Computed properties of ZrGa2Ge (I4/mmm)

The starting structure is a calculated one from the Alexandria database (agm005732001).

Method
We optimised the atoms and lattice with plane-wave r2SCAN in our DFT code, keeping the symmetry. For comparison we relaxed it with PBEsol (our DFT code).

Computing times, on virtual CPUs of a shared AMD EPYC server
Method | k-points | One run
r2SCAN (our DFT code) | 10×10×10 | 40 s on 1 CPU
PBEsol (our DFT code) | 10×10×10 | 31 s on 1 CPU
MS-PBEl (VASP) | 10×10×10 | not given
r2SCAN+rVV10 (VASP) | 10×10×10 | not given
HSE06 (our DFT code) | 8×8×8 | 52 s on 4 CPUs
HSEsol (our DFT code) | 8×8×8 | 54 s on 4 CPUs
One run is the wall time to compute the 4-atom cell from scratch, at fixed geometry with those k-points, plus any analysis of its bands, orbitals and charges, which differs between methods.

The plasma energy is the unscreened one, from the bands' slopes on the Fermi surface, which was sampled on a fine grid of its own, and not on the k-mesh. It is not the plasmon's energy, which is shifted by transitions between bands. Among metals that have been measured, Drude fits to optical data mostly come within 10% of such values for simple and noble metals. They are up to about 40% lower for transition metals and their compounds, and lower still for strongly correlated ones. The mean over directions is a root mean square. The resistivity is only the part that phonons cause in a perfect, ordered crystal, by the Boltzmann equation with harmonic phonons and no thermal expansion. In tests, half of 74 compounds measured 1.1 to 2 times r2SCAN's value, or 1.2 to 2.1 times PBEsol's, in part from their defects. A quarter measured more, carbides often several times as much, and a few about a third less than was computed. The mean over directions is the inverse of the mean conductivity, and is near a polycrystal's value.

Structure
data_ZrGa2Ge
_symmetry_space_group_name_H-M 'I4/mmm'
_symmetry_Int_Tables_number 139
_cell_length_a 3.867
_cell_length_b 3.867
_cell_length_c 9.273
_cell_angle_alpha 90
_cell_angle_beta 90
_cell_angle_gamma 90
loop_
_atom_site_label
_atom_site_fract_x
_atom_site_fract_y
_atom_site_fract_z
Ga1 0 0.5 0.25
Ge1 0 0 0.5
Zr1 0 0 0

Properties
Formation energy (eV/atom): r2SCAN gives −0.416, PBEsol gives −0.486
Volume per atom (Å³): r2SCAN gives 17.33, PBEsol gives 16.95
Resistivity from phonons at 300 K (mean over directions), in μΩ cm: r2SCAN gives 32.4, PBEsol gives 27.8
Drude plasma energy (mean over directions), in eV: r2SCAN gives 5.71, PBEsol gives 5.51

It has no band gap in r2SCAN, and the states at the Fermi level are mainly Zr d and Ge p. It has none in HSE06 or HSEsol either.

Stability
At 0 K, r2SCAN finds no imaginary vibration in a supercell of 256 atoms.